Relaxed structures: LaAsTe3

In LaAsTe3, every As atom was replaced by P, Sb or Bi. Each began in the structure of LaAsTe3, and the atoms and the lattice relaxed within its symmetry.

LaPTe3 (P21/m), held on the lattice of LaAsTe3, relaxed in PBE (VASP):
{"group": "P2_1/m", "cell": {"a": 6.036, "b": 7.299, "c": 7.284, "beta": 103.38}, "sites": [["La", "2e", 0.2916, 0.75, 0.2312], ["P", "2e", 0.084, 0.75, 0.6006], ["Te", "2e", 0.3242, 0.25, 0.3571], ["Te", "4f", 0.2172, 0.0123, 0.8276]]}
